Relaxed structures: Hf3ZrC3N

In Hf3ZrC3N, every N atom was replaced by O, P or As. Each began in the structure of Hf3ZrC3N, and the atoms and the lattice relaxed within its symmetry.

Hf3ZrC3O (Pmmm), relaxed in PBE (VASP):
{"group": "Pmmm", "cell": {"a": 3.283, "b": 4.613, "c": 6.609}, "sites": [["C", "1g", 0, 0.5, 0.5], ["C", "2s", 0.5, 0, 0.2469], ["Hf", "1c", 0, 0, 0.5], ["Hf", "2t", 0.5, 0.5, 0.2666], ["O", "1e", 0, 0.5, 0], ["Zr", "1a", 0, 0, 0]]}

Hf3ZrC3P (Pmmm), relaxed in PBE (VASP):
{"group": "Pmmm", "cell": {"a": 3.371, "b": 4.85, "c": 6.865}, "sites": [["C", "1g", 0, 0.5, 0.5], ["C", "2s", 0.5, 0, 0.2573], ["Hf", "1c", 0, 0, 0.5], ["Hf", "2t", 0.5, 0.5, 0.2762], ["P", "1e", 0, 0.5, 0], ["Zr", "1a", 0, 0, 0]]}

Hf3ZrC3As (Pmmm), relaxed in PBE (VASP):
{"group": "Pmmm", "cell": {"a": 3.382, "b": 4.923, "c": 6.97}, "sites": [["As", "1e", 0, 0.5, 0], ["C", "1g", 0, 0.5, 0.5], ["C", "2s", 0.5, 0, 0.2585], ["Hf", "1c", 0, 0, 0.5], ["Hf", "2t", 0.5, 0.5, 0.2841], ["Zr", "1a", 0, 0, 0]]}
